Computed properties of TaRhCoAl (P4mm)

This crystal was modelled from TiRhCoAl (P4mm; itself made from TiCo2Al by substitution) by replacing Ti by Ta.

How was it computed?
Structure relaxed by PBEsol in a DFT program. Relaxed separately: the machine-learned potential MACE-MPA-0.

Computing times, on virtual CPUs of a shared Intel Xeon (Granite Rapids) server
Method | k-points | One run
PBEsol | 12×12×6 | 39 s on 1 CPU
r2SCAN | 12×12×6 | 34 s on 1 CPU
MACE-MPA-0 | n/a | under 1 s on 1 CPU
One run is the wall time to compute the 4-atom cell from scratch, at fixed geometry with those k-points, plus any analysis of its bands, orbitals and charges, which differs between methods.

The cell's proportions changed by 23% as it relaxed. The properties listed below are for a state with no moment on Co. The plasma energy is the unscreened one, from the bands' slopes on the Fermi surface, which was sampled on a fine grid of its own, and not on the k-mesh. It is not the plasmon's energy, which is shifted by transitions between bands. Among metals that have been measured, Drude fits to optical data mostly come within 10% of such values for simple and noble metals. They are up to about 40% lower for transition metals and their compounds, and lower still for strongly correlated ones. The mean over directions is a root mean square. Spin-orbit coupling can matter with Ta: in tests on metals with 5d elements, it lowered the plasma energy by 5% typically and 17% at most. The resistivity is only the part that phonons cause in a perfect, ordered crystal, by the Boltzmann equation with harmonic phonons and no thermal expansion. In tests, half of 39 compounds measured 1.2 to 2 times PBEsol's, in part from their defects. A third measured more, carbides often several times as much, and a few somewhat less. Spin-orbit coupling is left out, and can matter with Ta: in tests with Ta, W, Re, Ir and Pt, leaving it out put the resistivity 4 to 36% low. The mean over directions is the inverse of the mean conductivity, and is near a polycrystal's value.

What does the calculation predict?
Method | Formation energy (eV/atom) | Volume per atom (Å³) | Resistivity from phonons at 300 K (mean over directions), in μΩ cm | Drude plasma energy (mean over directions), in eV
PBEsol | −0.599 | 13.38 | 18.3 | 5.31
MACE-MPA-0 | −0.610 | 13.90 | n/a | n/a

It has no band gap in PBEsol, and the states at the Fermi level are mainly Ta d and Co d.

What is known of its stability?
At 0 K, PBEsol finds no imaginary vibration in a supercell of 72 atoms.

Where are the atoms?
The crystal is tetragonal (P4mm). Its primitive cell in POSCAR format:
TaRhCoAl
1.0
2.8296 0 0
0 2.8296 0
0 0 6.6841
Al Ta Co Rh
1 1 1 1
Direct
0 0 0.0116
0 0 0.4865
0.5 0.5 0.2282
0.5 0.5 0.7737